Relaxed structures: Sc3PdCu8

One point defect at a time was put into Sc3PdCu8: Sc vacancy (next to 12 Cu, 3 Pd and 1 Sc); Pd-on-Sc antisite (next to 12 Cu and 4 Sc). The perfect cell has 36 atoms. Its lattice was held, and the atoms relaxed.

A neutral Sc vacancy (next to 12 Cu, 3 Pd and 1 Sc) in Sc3PdCu8 (P3m1), 36-atom cell, relaxed in r2SCAN:
{"group": "P31m", "cell": {"a": 8.517, "c": 8.083}, "sites": [["Cu", "3c", 0, 0.163, 0.7184], ["Cu", "3c", 0, 0.326, 0.9638], ["Cu", "3c", 0, 0.33, 0.457], ["Cu", "3c", 0, 0.5004, 0.2097], ["Cu", "6d", 0.1648, 0.8256, 0.2106], ["Cu", "6d", 0.1661, 0.4994, 0.7125], ["Pd", "3c", 0, 0.6597, 0.9096], ["Sc", "1a", 0, 0, 0.3734], ["Sc", "2b", "1/3", "2/3", 0.3978], ["Sc", "2b", "1/3", "2/3", 0.9988], ["Sc", "3c", 0, 0.6714, 0.5581]]}

A neutral Sc vacancy (next to 12 Cu, 3 Pd and 1 Sc) in Sc3PdCu8 (P3m1), 36-atom cell, relaxed in PBEsol:
{"group": "P31m", "cell": {"a": 8.46, "c": 8.038}, "sites": [["Cu", "3c", 0, 0.1631, 0.7183], ["Cu", "3c", 0, 0.3264, 0.9636], ["Cu", "3c", 0, 0.3301, 0.4574], ["Cu", "3c", 0, 0.5006, 0.21], ["Cu", "6d", 0.1647, 0.8261, 0.2102], ["Cu", "6d", 0.1664, 0.4997, 0.7128], ["Pd", "3c", 0, 0.66, 0.9098], ["Sc", "1a", 0, 0, 0.3723], ["Sc", "2b", "1/3", "2/3", 0.3975], ["Sc", "2b", "1/3", "2/3", 0.9997], ["Sc", "3c", 0, 0.6712, 0.5577]]}

A neutral Pd-on-Sc antisite (next to 12 Cu and 4 Sc) in Sc3PdCu8 (P3m1), 36-atom cell, relaxed in r2SCAN:
{"group": "P31m", "cell": {"a": 8.517, "c": 8.083}, "sites": [["Cu", "3c", 0, 0.1652, 0.7203], ["Cu", "3c", 0, 0.3326, 0.4564], ["Cu", "3c", 0, 0.3343, 0.962], ["Cu", "3c", 0, 0.5023, 0.2108], ["Cu", "6d", 0.1644, 0.829, 0.2123], ["Cu", "6d", 0.1651, 0.5021, 0.7092], ["Pd", "1a", 0, 0, 0.3958], ["Pd", "3c", 0, 0.6671, 0.907], ["Sc", "1a", 0, 0, 0.0244], ["Sc", "2b", "1/3", "2/3", 0.0013], ["Sc", "2b", "1/3", "2/3", 0.3999], ["Sc", "3c", 0, 0.6858, 0.545]]}

A neutral Pd-on-Sc antisite (next to 12 Cu and 4 Sc) in Sc3PdCu8 (P3m1), 36-atom cell, relaxed in PBEsol:
{"group": "P31m", "cell": {"a": 8.46, "c": 8.038}, "sites": [["Cu", "3c", 0, 0.1651, 0.7196], ["Cu", "3c", 0, 0.3322, 0.4568], ["Cu", "3c", 0, 0.3342, 0.9618], ["Cu", "3c", 0, 0.5023, 0.2106], ["Cu", "6d", 0.1642, 0.8293, 0.2122], ["Cu", "6d", 0.1655, 0.5023, 0.7096], ["Pd", "1a", 0, 0, 0.3969], ["Pd", "3c", 0, 0.6673, 0.9072], ["Sc", "1a", 0, 0, 0.0241], ["Sc", "2b", "1/3", "2/3", 0.0017], ["Sc", "2b", "1/3", "2/3", 0.3994], ["Sc", "3c", 0, 0.685, 0.5448]]}
